Computed properties of WTaCuAl5 (P4/mmm)

WTaCuAl5 was derived from WMoCuAl5 (P4/mmm; itself made from W2CuAl5 by substitution) by replacing Mo by Ta.

Method
We optimised the atoms and lattice with plane-wave PBE in GPAW, keeping the symmetry. For comparison we relaxed it with the machine-learned potential SevenNet-l3i5.

Computing times, on virtual CPUs of a shared server
Method | k-points | One run
PBE (GPAW) | 9×9×4 | 2.4 min on 2 CPUs
SevenNet-l3i5 | n/a | under 1 s on 1 CPU
One run is the wall time to compute the 8-atom cell from scratch, at fixed geometry with those k-points, plus any analysis of its bands, orbitals and charges, which differs between methods.

The density of states is a broadened average over interpolated bands, and can be 20% or more from the value at the Fermi level itself.

Structure
{"space_group": "P4/mmm (No. 123)", "abc_angstrom": [3.801, 3.801, 8.471], "angles": [90, 90, 90], "sites": [["Al", "4i", 0, 0.5, 0.2548], ["Al", "1c", 0.5, 0.5, 0], ["Cu", "1b", 0, 0, 0.5], ["Ta", "1d", 0.5, 0.5, 0.5], ["W", "1a", 0, 0, 0]]}

Stability
At 0 K, SevenNet-l3i5 finds almost no stiffness against one strain.

Properties
Formation energy (eV/atom): PBE gives −0.152, SevenNet-l3i5 gives −0.186
Volume per atom (Å³): PBE gives 15.30, SevenNet-l3i5 gives 15.05
Density of states at E_F (states/eV per atom): PBE gives 0.38

It has no band gap in PBE, and the states at the Fermi level are mainly Ta d and W d.